Relaxed structures: CaMnCoP2

In CaMnCoP2, every Co atom was replaced by Fe, Ni or Ir. Each began in the structure of CaMnCoP2, and the atoms and the lattice relaxed within its symmetry.

CaMnIrP2 (I-4m2), held on the lattice of CaMnCoP2, relaxed in PBEsol (GPAW):
{"group": "I-4m2", "cell": {"a": 3.806, "c": 9.748}, "sites": [["Ca", "2b", 0, 0, 0.5], ["Ir", "2d", 0, 0.5, 0.75], ["Mn", "2c", 0, 0.5, 0.25], ["P", "4e", 0, 0, 0.125]]}
